Crystal record: Mn2Co2Al7 (C2/m)

The starting structure is a calculated one from the Alexandria database (agm005572001).

How was it computed?
We optimised the atoms and lattice with plane-wave r2SCAN in VASP, keeping the symmetry. For comparison we relaxed it with PBEsol (VASP) and the machine-learned potential MACE-MPA-0.

Computing times, on virtual CPUs of a shared Intel Xeon server
Method | k-points | One run
r2SCAN (VASP) | 7×7×5 | not given
r2SCAN (GPAW) | 7×7×5 | 11 min on 8 CPUs
PBEsol (VASP) | 7×7×5 | not given
mBEEF (VASP) | 7×7×5 | not given
MACE-MPA-0 | n/a | under 1 s on 1 CPU
PBEsol+DMFT (w2dynamics) | 8×8×6 | not given
One run is the wall time to compute the 11-atom cell from scratch, at fixed geometry with those k-points, plus any analysis of its bands, orbitals and charges, which differs between methods. DMFT's k-points and times are for primitive cells, which can have fewer atoms, and one run covers its bands and all the iterations of its loop.

r2SCAN tends to overstate a metal's moments. The formation energy's elemental references include antiferromagnetic fcc Mn. The spins were started parallel, and another order may lie lower. The k-mesh alone can make changes of about 3% in the density of states, so its trend here is hardly resolved. A review of the runs doubts the spin moment per atom and density of states from PBEsol (VASP), as this method may have relaxed the cell to another structure than the given one.

Where are the atoms?
data_Mn2Co2Al7
_symmetry_space_group_name_H-M 'C2/m'
_symmetry_Int_Tables_number 12
_cell_length_a 6.221
_cell_length_b 7.709
_cell_length_c 6.428
_cell_angle_alpha 90
_cell_angle_beta 104.01
_cell_angle_gamma 90
loop_
_atom_site_label
_atom_site_fract_x
_atom_site_fract_y
_atom_site_fract_z
Al1 0 0 0.5
Al2 0.8158 0 0.0572
Al3 0.2905 0.2037 0.309
Mn1 0.607 0 0.347
Co1 0 0.2923 0

What does the calculation predict?
Formation energy (eV/atom): r2SCAN gives −0.312, PBEsol gives −0.346, MACE-MPA-0 gives −0.355
Spin moment per atom (μB): r2SCAN gives 0.60, PBEsol gives 0.02
Volume per atom (Å³): r2SCAN gives 13.60, PBEsol gives 13.16, MACE-MPA-0 gives 13.41
Bulk modulus (GPa): MACE-MPA-0 gives 117

It has no band gap in r2SCAN, and the states at the Fermi level are mainly Mn d and Co d. Dynamical mean-field theory (PBEsol+DMFT in w2dynamics; U = 7.3 eV and J = 0.88 eV on Co d; U = 6 eV and J = 0.76 eV on Mn d) describes the paramagnet at 600 K. Such results depend on U and J. The paramagnet is a bad metal, in which d electrons of Mn scatter too strongly to form quasiparticles, so it has no mass enhancement. It has unscreened d moments of up to 1.6 μB.

What is known of its stability?
At 0 K, MACE-MPA-0 finds no imaginary vibration in a supercell of 44 atoms.